Relaxed structures: La2Rh

Films of La2Rh with (11-20) faces were cut to different thicknesses. Each has the bulk's composition, and bare surfaces. The in-plane lattice was held at the bulk's, and all atoms relaxed.

The (11-20) surface of La2Rh (R-3m), 4.2 Å film, relaxed in r2SCAN:
6
Lattice="6.622 0.1997 0 -2.9343 6.7554 0 0 0 15.1229" pbc="T T F"
La 0.863 1.792 6.579
La 2.824 5.163 6.579
Rh -1.467 3.378 6.783
Rh 0 0 8.34
La 4.292 1.785 8.544
La -0.604 5.17 8.544

The (11-20) surface of La2Rh (R-3m), 4.2 Å film, relaxed in PBEsol:
6
Lattice="6.1527 -0.0001 0 -2.9299 6.7452 0 0 0 15.1229" pbc="T T F"
La 0.798 1.715 6.51
La 2.425 5.03 6.51
Rh -1.465 3.373 6.745
Rh 0 0 8.378
La 3.889 1.658 8.613
La -0.667 5.087 8.613

The (11-20) surface of La2Rh (R-3m), 6.4 Å film, relaxed in r2SCAN:
9
Lattice="6.622 0.1997 0 -2.9343 6.7554 0 0 0 17.2458" pbc="T T F"
Rh -1.467 3.378 6.56
La 0.771 1.878 6.658
La 2.917 5.077 6.658
Rh 0 0 8.623
La 4.237 1.9 8.623
La -0.549 5.055 8.623
La 0.771 1.878 10.588
La 2.917 5.077 10.588
Rh -1.467 3.378 10.686

The (11-20) surface of La2Rh (R-3m), 6.4 Å film, relaxed in PBEsol:
9
Lattice="6.1527 -0.0001 0 -2.9299 6.7452 0 0 0 17.2458" pbc="T T F"
La 0.745 1.827 6.637
Rh -1.465 3.373 6.563
La 2.478 4.918 6.637
Rh 0 0 8.623
La 3.829 1.721 8.623
La -0.606 5.024 8.623
La 0.745 1.827 10.609
La 2.478 4.918 10.609
Rh -1.465 3.373 10.682

The (11-20) surface of La2Rh (R-3m), 8.5 Å film, relaxed in r2SCAN:
12
Lattice="6.622 0.1997 0 -2.9343 6.7554 0 0 0 19.3688" pbc="T T F"
La 0.781 1.851 6.648
Rh -1.467 3.378 6.617
La 2.907 5.104 6.648
Rh 0 0 8.505
La 4.22 1.907 8.632
La -0.532 5.049 8.632
La 0.935 1.671 10.737
La 2.753 5.284 10.737
Rh -1.467 3.378 10.864
La 4.374 1.726 12.721
La -0.686 5.229 12.721
Rh 0 0 12.752

The (11-20) surface of La2Rh (R-3m), 8.5 Å film, relaxed in PBEsol:
12
Lattice="6.1527 -0.0001 0 -2.9299 6.7452 0 0 0 19.3688" pbc="T T F"
La 0.753 1.795 6.604
Rh -1.465 3.373 6.618
La 2.47 4.95 6.604
Rh 0 0 8.512
La 3.822 1.722 8.639
La -0.6 5.023 8.639
La 0.865 1.65 10.73
La 2.357 5.095 10.73
Rh -1.465 3.373 10.857
Rh 0 0 12.751
La 3.935 1.577 12.765
La -0.712 5.168 12.765

The (11-20) surface of La2Rh (R-3m), 10.6 Å film, relaxed in r2SCAN:
15
Lattice="6.622 0.1997 0 -2.9343 6.7554 0 0 0 21.4917" pbc="T T F"
Rh -1.467 3.378 6.613
La 0.78 1.836 6.668
La 2.908 5.119 6.668
Rh 0 0 8.566
La 4.201 1.911 8.61
La -0.513 5.044 8.61
La 0.846 1.739 10.746
Rh -1.467 3.378 10.746
La 2.841 5.216 10.746
Rh 0 0 12.926
La 4.201 1.911 12.882
La -0.513 5.044 12.882
La 0.78 1.836 14.823
La 2.908 5.119 14.823
Rh -1.467 3.378 14.879

The (11-20) surface of La2Rh (R-3m), 10.6 Å film, relaxed in PBEsol:
15
Lattice="6.1527 -0.0001 0 -2.9299 6.7452 0 0 0 21.4917" pbc="T T F"
La 0.74 1.791 6.62
Rh -1.465 3.373 6.607
La 2.483 4.954 6.62
Rh 0 0 8.563
La 3.8 1.721 8.611
La -0.577 5.024 8.611
La 0.797 1.713 10.746
Rh -1.465 3.373 10.746
La 2.426 5.032 10.746
Rh 0 0 12.928
La 3.8 1.721 12.881
La -0.577 5.024 12.881
La 0.74 1.791 14.871
Rh -1.465 3.373 14.884
La 2.483 4.954 14.871
